Relaxed structures: SrCa3Zn2N4

In SrCa3Zn2N4, every N atom was replaced by P or As. Each began in the structure of SrCa3Zn2N4, and the atoms and the lattice relaxed within its symmetry.

SrCa3Zn2N4 (Amm2), relaxed in PBEsol (Quantum ESPRESSO):
{"group": "Amm2", "cell": {"a": 5.122, "b": 5.13, "c": 12.496}, "sites": [["Ca", "2a", 0, 0, 0.3368], ["Ca", "2a", 0, 0, 0.6631], ["Ca", "2b", 0.5, 0, 0.8377], ["N", "2a", 0, 0, 0.143], ["N", "2a", 0, 0, 0.8508], ["N", "2b", 0.5, 0, 0.3587], ["N", "2b", 0.5, 0, 0.6492], ["Sr", "2b", 0.5, 0, 0.16], ["Zn", "2a", 0, 0, 0.9971], ["Zn", "2b", 0.5, 0, 0.5036]]}

SrCa3Zn2N4 (Amm2), relaxed in PBE+D3(BJ) (CP2K):
{"group": "Amm2", "cell": {"a": 5.134, "b": 5.141, "c": 12.609}, "sites": [["Ca", "2a", 0, 0, 0.3373], ["Ca", "2a", 0, 0, 0.6626], ["Ca", "2b", 0.5, 0, 0.838], ["N", "2a", 0, 0, 0.1432], ["N", "2a", 0, 0, 0.8505], ["N", "2b", 0.5, 0, 0.3583], ["N", "2b", 0.5, 0, 0.6493], ["Sr", "2b", 0.5, 0, 0.1602], ["Zn", "2a", 0, 0, 0.9971], ["Zn", "2b", 0.5, 0, 0.5034]]}

SrCa3Zn2P4 (Amm2), relaxed in PBEsol (Quantum ESPRESSO):
{"group": "Amm2", "cell": {"a": 5.903, "b": 5.905, "c": 14.885}, "sites": [["Ca", "2a", 0, 0, 0.3383], ["Ca", "2a", 0, 0, 0.661], ["Ca", "2b", 0.5, 0, 0.8401], ["P", "2a", 0, 0, 0.1446], ["P", "2a", 0, 0, 0.8508], ["P", "2b", 0.5, 0, 0.357], ["P", "2b", 0.5, 0, 0.6503], ["Sr", "2b", 0.5, 0, 0.1566], ["Zn", "2a", 0, 0, 0.9978], ["Zn", "2b", 0.5, 0, 0.5035]]}

SrCa3Zn2P4 (Amm2), relaxed in PBE+D3(BJ) (CP2K):
{"group": "Amm2", "cell": {"a": 5.899, "b": 5.9, "c": 14.929}, "sites": [["Ca", "2a", 0, 0, 0.3389], ["Ca", "2a", 0, 0, 0.6603], ["Ca", "2b", 0.5, 0, 0.8407], ["P", "2a", 0, 0, 0.1449], ["P", "2a", 0, 0, 0.8503], ["P", "2b", 0.5, 0, 0.3568], ["P", "2b", 0.5, 0, 0.6508], ["Sr", "2b", 0.5, 0, 0.156], ["Zn", "2a", 0, 0, 0.9977], ["Zn", "2b", 0.5, 0, 0.5036]]}

SrCa3Zn2As4 (Amm2), relaxed in PBEsol (Quantum ESPRESSO):
{"group": "Amm2", "cell": {"a": 6.054, "b": 6.056, "c": 15.366}, "sites": [["As", "2a", 0, 0, 0.146], ["As", "2a", 0, 0, 0.8491], ["As", "2b", 0.5, 0, 0.3556], ["As", "2b", 0.5, 0, 0.6521], ["Ca", "2a", 0, 0, 0.3381], ["Ca", "2a", 0, 0, 0.661], ["Ca", "2b", 0.5, 0, 0.8402], ["Sr", "2b", 0.5, 0, 0.1563], ["Zn", "2a", 0, 0, 0.9977], ["Zn", "2b", 0.5, 0, 0.5037]]}

SrCa3Zn2As4 (Amm2), relaxed in PBE+D3(BJ) (CP2K):
{"group": "Amm2", "cell": {"a": 6.053, "b": 6.054, "c": 15.417}, "sites": [["As", "2a", 0, 0, 0.1466], ["As", "2a", 0, 0, 0.8487], ["As", "2b", 0.5, 0, 0.3551], ["As", "2b", 0.5, 0, 0.6526], ["Ca", "2a", 0, 0, 0.3393], ["Ca", "2a", 0, 0, 0.6599], ["Ca", "2b", 0.5, 0, 0.8412], ["Sr", "2b", 0.5, 0, 0.1552], ["Zn", "2a", 0, 0, 0.9977], ["Zn", "2b", 0.5, 0, 0.5037]]}
